Crystal record: KHgAs (P63mc)

KHgAs was modelled from KSnAs (P63mc) by replacing Sn by Hg.

How was it computed?
We optimised the atoms and lattice with plane-wave PBEsol in VASP, keeping the symmetry. For comparison we relaxed it with the machine-learned potential PET-OMat-S.

Computing times, on virtual CPUs of a shared server
Method | k-points | One run
PBEsol (VASP) | 10×10×3 | 1.8 min on 1 CPU
TPSS (VASP) | 10×10×3 | 9.5 min on 2 CPUs
PET-OMat-S | n/a | under 1 s on 1 CPU
One run is the wall time to compute the 6-atom cell from scratch, at fixed geometry with those k-points, plus any analysis of its bands, orbitals and charges, which differs between methods.

The cell's proportions changed by 27% as it relaxed.

What does the calculation predict?
Property | Method and value
Formation energy (eV/atom) | PBEsol gives −0.293, PET-OMat-S gives −0.293
Volume per atom (Å³) | PBEsol gives 32.73, PET-OMat-S gives 34.62
Highest TO phonon at Γ (cm⁻¹) | PBEsol gives 147, PET-OMat-S gives 134

It has no band gap in PBEsol.

What has been measured?
A sample of this composition has been made, with a cell that fits P63/mmc (Vogel et al., 1980).

What is known of its stability?
At 0 K, PBEsol finds a vibration that is very soft or unstable.

Where are the atoms?
The crystal is hexagonal (P63mc). Its primitive cell in extended XYZ format, in Å:
6
Lattice="4.5351 0 0 -2.2675 3.9275 0 0 0 11.0247" pbc="T T T"
K 0 2.618 0.073
K 2.268 1.309 5.585
As 0 2.618 7.794
As 2.268 1.309 2.282
Hg 0 0 2.552
Hg 0 0 8.064